Relaxed structures: MoVS4

One point defect at a time was put into MoVS4: V vacancy; V interstitial. The perfect cell has 24 atoms. Its lattice was held, and the atoms relaxed.

A neutral V vacancy in MoVS4 (P-6m2), 24-atom cell, relaxed in PBE+D3(BJ) (VASP):
{"group": "P-6m2", "cell": {"a": 6.289, "c": 11.815}, "sites": [["Mo", "1d", "1/3", "2/3", 0.5], ["Mo", "3k", 0.3334, 0.1667, 0.5], ["S", "2g", 0, 0, 0.3676], ["S", "2h", "1/3", "2/3", 0.1231], ["S", "6n", 0.0004, 0.5002, 0.3677], ["S", "6n", 0.3496, 0.1748, 0.1259], ["V", "3j", 0.5047, 0.0093, 0]]}

A neutral V interstitial in MoVS4 (P-6m2), 24-atom cell, spin-polarized, relaxed in PBE+D3(BJ) (VASP):
{"group": "P3m1", "cell": {"a": 6.289, "c": 11.815}, "sites": [["Mo", "1b", "1/3", "2/3", 0.5001], ["Mo", "3d", 0.3321, 0.166, 0.4958], ["S", "1a", 0, 0, 0.3621], ["S", "1a", 0, 0, 0.6287], ["S", "1b", "1/3", "2/3", 0.1213], ["S", "1b", "1/3", "2/3", 0.8723], ["S", "3d", 0.0041, 0.502, 0.3646], ["S", "3d", 0.3131, 0.1565, 0.8767], ["S", "3d", 0.3378, 0.1689, 0.1258], ["S", "3d", 0.5052, 0.0103, 0.6313], ["V", "1a", 0, 0, 0.0055], ["V", "1c", "2/3", "1/3", 0.7894], ["V", "3d", 0.0015, 0.5008, 0.9971]]}
